Crystal record: Rh3Sn4 (C2/m)

The starting structure is a calculated one from the Alexandria database (agm002180606).

r2SCAN: meta-GGA DFT (our DFT code), gave the structure
HSE06: hybrid DFT (our DFT code), at the r2SCAN geometry
PBEsol: plane-wave DFT (our DFT code), relaxed for itself
SevenNet-l3i5: machine-learned potential, relaxed for itself

Computing times, on virtual CPUs of a shared AMD EPYC server
Method | k-points | One run
r2SCAN (our DFT code) | 11×11×8 | 2.4 min on 2 CPUs
r2SCAN (VASP) | 11×11×8 | not given
PBEsol (our DFT code) | 11×11×8 | 1.7 min on 1 CPU
SCAN+rVV10 (VASP) | 11×11×8 | not given
r2SCAN+rVV10 (VASP) | 11×11×8 | not given
HSE06 (our DFT code) | 10×10×8 | 62 s on 16 CPUs
SevenNet-l3i5 | n/a | under 1 s on 1 CPU
One run is the wall time to compute the 7-atom cell from scratch, at fixed geometry with those k-points, plus any analysis of its bands, orbitals and charges, which differs between methods.

HSE06 tends to make a metal's bands too wide and its moments too large, so a GGA is often nearer to measurement. The density of states is a broadened average over interpolated bands, and can be 20% or more from the value at the Fermi level itself.

data_Rh3Sn4
_symmetry_space_group_name_H-M 'C2/m'
_symmetry_Int_Tables_number 12
_cell_length_a 12.879
_cell_length_b 4.083
_cell_length_c 5.381
_cell_angle_alpha 90
_cell_angle_beta 98.81
_cell_angle_gamma 90
loop_
_atom_site_label
_atom_site_fract_x
_atom_site_fract_y
_atom_site_fract_z
Rh1 0 0 0
Rh2 0.2008 0 0.3258
Sn1 0.1791 0 0.8141
Sn2 0.5653 0 0.3038

At 0 K, PBEsol finds no imaginary vibration at the zone centre.

Formation energy (eV/atom): r2SCAN gives −0.414, PBEsol gives −0.447, SevenNet-l3i5 gives −0.486
Volume per atom (Å³): r2SCAN gives 19.97, PBEsol gives 19.58, SevenNet-l3i5 gives 20.41
Bulk modulus (GPa): PBEsol gives 126, SevenNet-l3i5 gives 98
Density of states at E_F (states/eV per atom): r2SCAN gives 0.45, HSE06 gives 0.37, PBEsol gives 0.49
Shear modulus (GPa): PBEsol gives 42, SevenNet-l3i5 gives 24
Debye temperature from elasticity (K): PBEsol gives 260, SevenNet-l3i5 gives 199
Highest phonon at Γ (cm⁻¹): PBEsol gives 226, SevenNet-l3i5 gives 206

It has no band gap in r2SCAN, and the states at the Fermi level are mainly Sn p and Rh d. It has none in HSE06 either.